Relaxed structures: NbMoAs2

Shear strain was applied to NbMoAs2 between [1-100] and [11-20]. The strain is the decrease of the right angle between them, in hundredths of a radian. Only the atoms relaxed in the strained cells.

NbMoAs2 (P-6m2), +1.2% shear strain between [1-100] and [11-20], relaxed in PBEsol (VASP):
{"group": "Pm", "cell": {"a": 3.15, "b": 7.521, "c": 3.167, "beta": 119.48}, "sites": [["As", "2c", 0, 0.2393, 0.0004], ["Mo", "1a", 0.3334, 0, 0.6657], ["Nb", "1b", 0.6666, 0.5, 0.3335]]}

NbMoAs2 (P-6m2), +2.4% shear strain between [1-100] and [11-20], relaxed in PBEsol (VASP):
{"group": "Pm", "cell": {"a": 3.134, "b": 7.521, "c": 3.167, "beta": 118.97}, "sites": [["As", "2c", 0, 0.2392, 0.0008], ["Mo", "1a", 0.3334, 0, 0.6647], ["Nb", "1b", 0.6665, 0.5, 0.3337]]}

NbMoAs2 (P-6m2), +3.6% shear strain between [1-100] and [11-20], relaxed in PBEsol (VASP):
{"group": "Pm", "cell": {"a": 3.117, "b": 7.521, "c": 3.167, "beta": 118.44}, "sites": [["As", "2c", 0, 0.2392, 0.0012], ["Mo", "1a", 0.3336, 0, 0.6639], ["Nb", "1b", 0.6663, 0.5, 0.3337]]}
